Relaxed structures: CsPbBr3

Films of CsPbBr3 with (010) faces were cut to different thicknesses. Each has the bulk's composition, and bare surfaces. The in-plane lattice was held at the bulk's, and all atoms relaxed.

CsPbBr3 (Pnma), relaxed in PBEsol (GPAW):
{"group": "Pnma", "cell": {"a": 9.69, "b": 4.545, "c": 16.67}, "sites": [["Br", "4c", 0.0292, 0.25, 0.8876], ["Br", "4c", 0.1614, 0.25, 0.499], ["Br", "4c", 0.1984, 0.75, 0.7129], ["Cs", "4c", 0.0859, 0.75, 0.3277], ["Pb", "4c", 0.164, 0.25, 0.0614]]}

The (010) surface of CsPbBr3 (Pnma), 4.5 Å film, relaxed in PBEsol (GPAW):
20
Lattice="16.6716 0 0 0 9.6901 0 0 0 15.2712" pbc="T T F"
Br 2.966 2.539 5.056
Br 5.37 7.384 5.056
Pb 0.782 1.343 6.289
Pb 7.554 6.188 6.289
Cs 5.553 0.802 6.769
Cs 2.783 5.647 6.769
Br 9.083 1.732 6.906
Br 15.924 6.577 6.906
Br 14.427 0.517 7.508
Br 10.58 5.362 7.508
Br 6.091 4.328 7.763
Br 2.245 9.173 7.763
Br 0.747 3.113 8.365
Br 7.589 7.958 8.365
Cs 13.889 4.043 8.502
Cs 11.118 8.888 8.502
Pb 9.118 3.502 8.983
Pb 15.89 8.347 8.983
Br 11.301 2.306 10.215
Br 13.706 7.151 10.215

The (010) surface of CsPbBr3 (Pnma), 6.8 Å film, relaxed in PBEsol (GPAW):
30
Lattice="16.6716 0 0 0 9.6901 0 0 0 17.5424" pbc="T T F"
Br 14.301 0.95 5.219
Br 10.706 5.795 5.219
Cs 14.135 4.485 5.406
Cs 10.872 9.33 5.406
Br 0.787 3.449 5.826
Br 7.549 8.294 5.826
Pb 0.232 0.788 6.493
Pb 8.103 5.633 6.493
Br 8.855 2.445 6.786
Br 16.152 7.29 6.786
Br 11.585 0.278 8.771
Br 2.366 0.961 8.771
Br 15.279 1.325 8.771
Pb 10.72 3.017 8.771
Cs 2.123 4.788 8.771
Br 13.423 5.123 8.771
Br 5.97 5.806 8.771
Br 9.728 6.17 8.771
Pb 14.287 7.862 8.771
Cs 6.213 9.634 8.771
Br 8.855 2.445 10.756
Br 16.152 7.29 10.756
Pb 0.232 0.788 11.05
Pb 8.103 5.633 11.05
Br 0.787 3.449 11.717
Br 7.549 8.294 11.717
Cs 14.135 4.485 12.136
Cs 10.872 9.33 12.136
Br 14.301 0.95 12.324
Br 10.706 5.795 12.324

The (010) surface of CsPbBr3 (Pnma), 9.1 Å film, relaxed in PBEsol (GPAW):
40
Lattice="16.6716 0 0 0 9.6901 0 0 0 19.8135" pbc="T T F"
Br 14.619 0.392 6.444
Br 3.377 2.801 6.368
Br 10.389 5.237 6.444
Br 4.959 7.646 6.368
Br 8.621 1.53 6.625
Br 16.386 6.375 6.625
Pb 0.959 1.513 6.722
Cs 13.754 4.03 6.742
Pb 7.377 6.358 6.722
Cs 11.254 8.875 6.742
Cs 5.537 0.804 8.381
Cs 2.799 5.649 8.381
Pb 9.511 3.342 8.549
Pb 15.497 8.187 8.549
Br 6.452 4.485 8.573
Br 1.883 9.33 8.573
Br 0.012 3.139 8.819
Br 8.324 7.984 8.819
Br 11.964 1.953 8.972
Br 13.044 6.798 8.972
Br 3.628 2.892 10.842
Br 4.708 7.737 10.842
Br 8.348 1.706 10.994
Br 16.659 6.551 10.994
Br 14.788 0.36 11.241
Br 10.219 5.205 11.241
Pb 1.175 1.504 11.265
Pb 7.161 6.349 11.265
Cs 13.872 4.041 11.433
Cs 11.135 8.886 11.433
Cs 5.418 0.815 13.072
Pb 9.295 3.332 13.091
Cs 2.918 5.66 13.072
Pb 15.712 8.177 13.091
Br 0.286 3.315 13.189
Br 8.05 8.16 13.189
Br 11.713 2.044 13.445
Br 6.283 4.453 13.369
Br 13.295 6.889 13.445
Br 2.053 9.298 13.369
